Relaxed structures: CO2

A uniaxial stress strained CO2 along [110]. Positive strain is tensile. The atoms and the rest of the lattice relaxed, so that the only stress is the imposed one.

CO2 (Pa-3), -1.5% uniaxial strain along [110], relaxed in HSE06+D3 (VASP):
{"group": "P2_1/c", "cell": {"a": 5.629, "b": 5.723, "c": 5.671, "beta": 91.21}, "sites": [["C", "2a", 0, 0, 0], ["C", "2d", 0.5, 0, 0.5], ["O", "4e", 0.1181, 0.6186, 0.6205], ["O", "4e", 0.3801, 0.1186, 0.6136]]}

CO2 (Pa-3), -1.5% uniaxial strain along [110], relaxed in rev-vdW-DF2 (VASP):
{"group": "P2_1/c", "cell": {"a": 5.495, "b": 5.586, "c": 5.507, "beta": 90.88}, "sites": [["C", "2a", 0, 0, 0], ["C", "2d", 0.5, 0, 0.5], ["O", "4e", 0.125, 0.6221, 0.6227], ["O", "4e", 0.3746, 0.121, 0.6194]]}

CO2 (Pa-3), -1.5% uniaxial strain along [110], relaxed in r2SCAN+D3(BJ) (VASP):
{"group": "P2_1/c", "cell": {"a": 5.418, "b": 5.477, "c": 5.424, "beta": 91.01}, "sites": [["C", "2a", 0, 0, 0], ["C", "2d", 0.5, 0, 0.5], ["O", "4e", 0.125, 0.6237, 0.6249], ["O", "4e", 0.3742, 0.1226, 0.6209]]}

CO2 (Pa-3), +1.5% uniaxial strain along [110], relaxed in HSE06+D3 (VASP):
{"group": "P2_1/c", "cell": {"a": 5.71, "b": 5.638, "c": 5.732, "beta": 90.8}, "sites": [["C", "2a", 0, 0, 0], ["C", "2d", 0.5, 0, 0.5], ["O", "4e", 0.1149, 0.6205, 0.3835], ["O", "4e", 0.3858, 0.121, 0.3801]]}

CO2 (Pa-3), +1.5% uniaxial strain along [110], relaxed in rev-vdW-DF2 (VASP):
{"group": "P2_1/c", "cell": {"a": 5.579, "b": 5.503, "c": 5.581, "beta": 90.93}, "sites": [["C", "2a", 0, 0, 0], ["C", "2d", 0.5, 0, 0.5], ["O", "4e", 0.1203, 0.6234, 0.3795], ["O", "4e", 0.3803, 0.1241, 0.3756]]}

CO2 (Pa-3), +1.5% uniaxial strain along [110], relaxed in r2SCAN+D3(BJ) (VASP):
{"group": "P2_1/c", "cell": {"a": 5.484, "b": 5.425, "c": 5.483, "beta": 91.12}, "sites": [["C", "2a", 0, 0, 0], ["C", "2d", 0.5, 0, 0.5], ["O", "4e", 0.1223, 0.6239, 0.3787], ["O", "4e", 0.3786, 0.1243, 0.3734]]}

CO2 (Pa-3), +3% uniaxial strain along [110], relaxed in HSE06+D3 (VASP):
{"group": "P2_1/c", "cell": {"a": 5.774, "b": 5.625, "c": 5.699, "beta": 92.2}, "sites": [["C", "2a", 0, 0, 0], ["C", "2d", 0.5, 0, 0.5], ["O", "4e", 0.1195, 0.6178, 0.3886], ["O", "4e", 0.3837, 0.1185, 0.3769]]}

CO2 (Pa-3), +3% uniaxial strain along [110], relaxed in rev-vdW-DF2 (VASP):
{"group": "P2_1/c", "cell": {"a": 5.614, "b": 5.467, "c": 5.624, "beta": 91.84}, "sites": [["C", "2a", 0, 0, 0], ["C", "2d", 0.5, 0, 0.5], ["O", "4e", 0.118, 0.6252, 0.3816], ["O", "4e", 0.3834, 0.126, 0.3736]]}

CO2 (Pa-3), +3% uniaxial strain along [110], relaxed in r2SCAN+D3(BJ) (VASP):
{"group": "P2_1/c", "cell": {"a": 5.517, "b": 5.372, "c": 5.532, "beta": 91.97}, "sites": [["C", "2a", 0, 0, 0], ["C", "2d", 0.5, 0, 0.5], ["O", "4e", 0.1194, 0.627, 0.3811], ["O", "4e", 0.3822, 0.1269, 0.3714]]}

CO2 (Pa-3), +3% uniaxial strain along [110], other dimensions held, relaxed in HSE06+D3 (VASP):
{"group": "P2_1/c", "cell": {"a": 5.761, "b": 5.675, "c": 5.761, "beta": 91.69}, "sites": [["C", "2a", 0, 0, 0], ["C", "2d", 0.5, 0, 0.5], ["O", "4e", 0.1173, 0.6172, 0.3867], ["O", "4e", 0.383, 0.1182, 0.3804]]}

CO2 (Pa-3), +3% uniaxial strain along [110], other dimensions held, relaxed in rev-vdW-DF2 (VASP):
{"group": "P2_1/c", "cell": {"a": 5.626, "b": 5.542, "c": 5.626, "beta": 91.69}, "sites": [["C", "2a", 0, 0, 0], ["C", "2d", 0.5, 0, 0.5], ["O", "4e", 0.1192, 0.6234, 0.3826], ["O", "4e", 0.3821, 0.124, 0.3749]]}

CO2 (Pa-3), +3% uniaxial strain along [110], other dimensions held, relaxed in r2SCAN+D3(BJ) (VASP):
{"group": "P2_1/c", "cell": {"a": 5.537, "b": 5.455, "c": 5.537, "beta": 91.69}, "sites": [["C", "2a", 0, 0, 0], ["C", "2d", 0.5, 0, 0.5], ["O", "4e", 0.1204, 0.6238, 0.3808], ["O", "4e", 0.3812, 0.1242, 0.3727]]}
